Relaxed structures: Cu2Sb

In Cu2Sb, one Sb atom in 8 was replaced by Ga, Ge or Pb. All runs used one cell of 24 atoms, in which the atoms and the lattice relaxed.

Ga substituting for Sb in Cu2Sb (P4/nmm), 1 in 8, relaxed in r2SCAN:
{"group": "I4mm", "cell": {"a": 7.909, "c": 12.126}, "sites": [["Cu", "2a", 0, 0, 0.1053], ["Cu", "2a", 0, 0, 0.6164], ["Cu", "4b", 0, 0.5, 0.1186], ["Cu", "8c", 0.2437, 0.2437, 0.8841], ["Cu", "8d", 0, 0.2447, 0.7509], ["Cu", "8d", 0, 0.2478, 0.2513], ["Ga", "2a", 0, 0, 0.8951], ["Sb", "2a", 0, 0, 0.4006], ["Sb", "4b", 0, 0.5, 0.3998], ["Sb", "8c", 0.2474, 0.2474, 0.1001]]}

Ga substituting for Sb in Cu2Sb (P4/nmm), 1 in 8, relaxed in PBEsol:
{"group": "I4mm", "cell": {"a": 7.829, "c": 12.102}, "sites": [["Cu", "2a", 0, 0, 0.1066], ["Cu", "2a", 0, 0, 0.6171], ["Cu", "4b", 0, 0.5, 0.1193], ["Cu", "8c", 0.2445, 0.2445, 0.8834], ["Cu", "8d", 0, 0.2452, 0.751], ["Cu", "8d", 0, 0.2476, 0.2511], ["Ga", "2a", 0, 0, 0.8977], ["Sb", "2a", 0, 0, 0.4028], ["Sb", "4b", 0, 0.5, 0.4021], ["Sb", "8c", 0.2476, 0.2476, 0.0979]]}

Ge substituting for Sb in Cu2Sb (P4/nmm), 1 in 8, relaxed in r2SCAN:
{"group": "I4mm", "cell": {"a": 7.938, "c": 12.069}, "sites": [["Cu", "2a", 0, 0, 0.1021], ["Cu", "2a", 0, 0, 0.6158], ["Cu", "4b", 0, 0.5, 0.1202], ["Cu", "8c", 0.2458, 0.2458, 0.884], ["Cu", "8d", 0, 0.2433, 0.7524], ["Cu", "8d", 0, 0.2463, 0.2502], ["Ge", "2a", 0, 0, 0.8937], ["Sb", "2a", 0, 0, 0.4001], ["Sb", "4b", 0, 0.5, 0.3996], ["Sb", "8c", 0.249, 0.249, 0.1006]]}

Ge substituting for Sb in Cu2Sb (P4/nmm), 1 in 8, relaxed in PBEsol:
{"group": "I4mm", "cell": {"a": 7.856, "c": 12.045}, "sites": [["Cu", "2a", 0, 0, 0.1038], ["Cu", "2a", 0, 0, 0.6166], ["Cu", "4b", 0, 0.5, 0.1208], ["Cu", "8c", 0.2462, 0.2462, 0.8833], ["Cu", "8d", 0, 0.2439, 0.7523], ["Cu", "8d", 0, 0.2462, 0.2501], ["Ge", "2a", 0, 0, 0.8961], ["Sb", "2a", 0, 0, 0.4023], ["Sb", "4b", 0, 0.5, 0.402], ["Sb", "8c", 0.249, 0.249, 0.0983]]}

Pb substituting for Sb in Cu2Sb (P4/nmm), 1 in 8, relaxed in r2SCAN:
{"group": "I4mm", "cell": {"a": 8.014, "c": 12.156}, "sites": [["Cu", "2a", 0, 0, 0.1285], ["Cu", "2a", 0, 0, 0.6204], ["Cu", "4b", 0, 0.5, 0.1148], ["Cu", "8c", 0.2471, 0.2471, 0.3811], ["Cu", "8d", 0, 0.2528, 0.7483], ["Cu", "8d", 0, 0.254, 0.2497], ["Pb", "2a", 0, 0, 0.9083], ["Sb", "2a", 0, 0, 0.3988], ["Sb", "4b", 0, 0.5, 0.3983], ["Sb", "8c", 0.2495, 0.2495, 0.1004]]}
